Magnetic moments of Na6TiVO7 (Pc)

The starting structure is that of K6Ti2O7 (Pc), with the Ti on one of its sites replaced by V, and K replaced by Na.

VASP relaxed the atoms and the lattice in PBE+U, with PBE PAW potentials (O, Na_pv, Ti_pv, V_pv), a 520 eV cutoff, Gaussian smearing of 0.05 eV, U = 3.25 eV on V d and 5×3×3 k-points along the computed cell's own vectors. r2SCAN was run once at that geometry, with no U, from the same starting spins. The spins are collinear and spin–orbit coupling is left out, so no moment has an orbital part. An atom's moment is the part within a sphere round it, so the atoms' moments needn't add up to the cell's. In a test, such moments on V to Ni lay typically 0.2 to 0.4 μB from measured ordered moments. In a test, a search of spin orders like the one below ended with antiparallel spins for three in four known antiferromagnets, and with parallel ones for seven in eight ferromagnets.

Computing times, on virtual CPUs of a shared server
Method | k-points | Work | Runs | Total CPU time
PBE+U (VASP) | 5×3×3 | 1 cell of 30 atoms, relaxed | 6 | 5.1 h
r2SCAN (VASP) | 5×3×3 | 1 cell of 30 atoms, fixed geometry | 1 | 86 min
A total includes any relaxation, mostly from another method's geometry, and further runs for band edges, spin states, other properties or references, whose cells and meshes can differ.

The PBE+U formation energy is against the pure elements, each relaxed by the same method but with no U on V. It includes the fitted corrections of Wang et al. (2021) that the Materials Project uses: −0.687 eV for each O and −1.700 eV for each V. In a test on known compounds, such values lay typically 0.05 eV per atom from measured enthalpies, and over 0.18 in one case of ten. It doesn't show whether the crystal is stable against other compounds.

The crystal is monoclinic, Pc (No. 7), with a = 6.015 Å, b = 8.570 Å, c = 10.482 Å, β = 122.2°. These and the sites are of the conventional cell, and the computed one has 30 atoms.

Element | Site | Position | Spin moment in PBE+U (μB) | Spin moment in r2SCAN (μB)
O | 2a | 0.3163, 0.1558, 0.0054 | −0.02 | −0.02
O | 2a | 0.8274, 0.4356, 0.2774 | 0.00 | 0.00
O | 2a | 0.5333, 0.6850, 0.0484 | 0.00 | 0.00
O | 2a | 0.1100, 0.0868, 0.1954 | 0.00 | 0.00
O | 2a | 0.8054, 0.0505, 0.3961 | 0.00 | 0.01
O | 2a | 0.7759, 0.7291, 0.3957 | 0.00 | 0.00
O | 2a | 0.3080, 0.5289, 0.2133 | 0.00 | 0.00
Na | 2a | 0.4084, 0.1024, 0.8264 | 0.00 | 0.00
Na | 2a | 0.0925, 0.2223, 0.3791 | 0.00 | 0.00
Na | 2a | 0.2434, 0.5705, 0.4155 | 0.00 | 0.00
Na | 2a | 0.8773, 0.4803, 0.0698 | 0.00 | 0.00
Na | 2a | 0.5111, 0.2593, 0.2925 | 0.00 | 0.00
Na | 2a | 0.7099, 0.0369, 0.6389 | 0.00 | 0.00
Ti | 2a | 0.6023, 0.5975, 0.2257 | 0.01 | 0.02
V | 2a | 0.0241, 0.1089, 0.0032 | 0.95 | 0.89

Net spin moment of the 30-atom cell: PBE+U gives 2.00 μB, r2SCAN gives 2.00 μB
Formation energy: PBE+U gives −2.316 eV/atom
Volume: PBE+U gives 15.24 Å³ per atom

In PBE+U the state given has parallel spins, and a gap at the computed k-points. Its spins started with sizes of 0.6 μB on Ti and 3 μB on V. The crystal was first relaxed from a start with parallel spins, and one other pattern of signs was then tried at that geometry. The first state is the one given. The other had antiparallel spins that cancel, and lay within 1 meV per atom of V of it, above or below. So small a difference leaves the true order open. The relaxation kept the symmetry of the atoms and their starting spins. Any distortions of under 0.02 Å were then averaged out.